Computed properties of Pb2ZrSnO6 (I4mm)

This crystal was built from Pb2TiSnO6 (I4mm; itself made from PbTiO3 by substitution) by replacing Ti by Zr.

PBEsol: plane-wave DFT (GPAW), gave the structure
mBJ: DFT with a model potential (VASP), at the PBEsol geometry
SevenNet-l3i5: machine-learned potential, relaxed for itself

Computing times, on virtual CPUs of a shared server
Method | k-points | One run
PBEsol (GPAW) | 6×6×6 | 3.1 min on 4 CPUs
mBJ (VASP) | 6×6×6 | not given
SevenNet-l3i5 | n/a | under 1 s on 1 CPU
One run is the wall time to compute the 10-atom cell from scratch, at fixed geometry with those k-points, plus any analysis of its bands, orbitals and charges, which differs between methods.

A machine-learned potential finds that this structure, once disturbed, distorts and gains at least 14 meV per atom. Spin-orbit coupling is left out of the properties listed below, though the crystal holds Pb.

The crystal is tetragonal (I4mm). Its primitive cell in POSCAR format:
Pb2ZrSnO6
1.0
-2.9026 4.1425 2.9026
2.9026 4.1425 -2.9026
-2.9026 -4.1425 -2.9026
O Zr Sn Pb
6 1 1 2
Direct
0.0041 0.0041 0.5026
0.5015 0.0041 0
0.4835 0.4835 0
0.5015 0.5015 0.4974
0.0041 0.5015 0
0.9853 0.9853 0
0.724 0.724 0
0.2267 0.2267 0
0.9395 0.4395 0.5
0.4395 0.9395 0.5

Zr has 6 O at 1.99 to 2.16 Å; Sn has 6 O at 2.00 to 2.13 Å; Pb has 4 O at 2.57 Å.

Band gap (eV): PBEsol gives 2.26, mBJ gives 3.39
Formation energy (eV/atom): PBEsol gives −2.016, SevenNet-l3i5 gives −1.909
Volume per atom (Å³): PBEsol gives 13.96, SevenNet-l3i5 gives 14.69
Harmonic-mean electron mass (m_e): mBJ gives 0.370
Harmonic-mean hole mass (m_e): mBJ gives 0.79

In PBEsol the gap is indirect; the valence edge is mainly O p and Pb s; the conduction edge is mainly Pb p.

At 0 K, SevenNet-l3i5 finds it unstable, with imaginary vibration at the zone centre (down to 87i cm⁻¹).